Crystal record: Pd2P4SO11 (P2)

Pd2P4SO11 was derived from PdP2O6 (Pmna) by replacing 8.33% of the O by S in an ordered pattern.

Structure relaxed by r2SCAN in a DFT program. Relaxed separately: the hybrid HSE06, PBEsol and the machine-learned potential MACE-MPA-0.

Computing times, on virtual CPUs of a shared AMD EPYC server
Method | k-points | One run
r2SCAN | 2×5×5 | 94 s on 1 CPU
PBEsol | 2×5×5 | 54 s on 1 CPU
r2SCAN (second run) | 2×5×5 | 43 s on 1 CPU
r2SCANh | 2×4×4 | 2.5 min on 2 CPUs
HSE06 | 2×4×4 | 3.4 min on 2 CPUs
MACE-MPA-0 | n/a | under 1 s on 1 CPU
One run is the wall time to compute the 18-atom cell from scratch, at fixed geometry with those k-points, plus any analysis of its bands, orbitals and charges, which differs between methods. Semilocal runs correct the energies, forces and stresses of r2SCANh and HSE06 for a coarse k-mesh, and a single run's time leaves them out.

The formation energy's elemental references include orthorhombic P and the S8 molecule. The HSE06 k-mesh is coarse, which can put its gap about 0.05 eV off.

The crystal is monoclinic (P2). Its primitive cell in extended XYZ format, in Å:
18
Lattice="12.6186 0 0.1527 0 4.6388 0 0.054 0 4.4821" pbc="T T T"
S 3.168 1.117 1.159
O 9.504 2.99 3.476
O 3.195 3.011 3.4
O 9.477 1.708 1.235
O 1.292 1.361 3.604
O 11.186 3.407 0.777
O 4.944 3.471 1.685
O 7.875 1.2 3.098
O 1.392 3.471 0.632
O 11.134 1.2 3.854
O 5.098 1.361 3.195
O 7.769 3.407 1.693
P 2.124 2.338 4.397
P 10.462 2.328 4.575
P 4.266 2.338 2.402
P 8.547 2.328 2.377
Pd 12.607 0.036 4.532
Pd 6.401 0.036 2.42

Pd has 4 O at 2.00 to 2.03 Å.

At 0 K, r2SCAN finds no imaginary vibration at the zone centre.

Property | r2SCAN | HSE06 | PBEsol | MACE-MPA-0
Band gap (eV) | 2.04 | 3.73 | 1.75 | n/a
Formation energy (eV/atom) | −1.683 | −1.673 | −1.591 | −1.696
Volume per atom (Å³) | 14.57 | 15.12 | 14.61 | 15.68
Mean static permittivity | 5.1 | n/a | 5.4 | n/a
Bulk modulus (GPa) | n/a | n/a | 32 | 32
Harmonic-mean hole mass (m_e) | 6.20 | 5.99 | 5.82 | n/a
Long-wavelength refractive index | 1.82 | n/a | 1.89 | n/a

In r2SCAN the gap is indirect; the valence edge is mainly Pd d.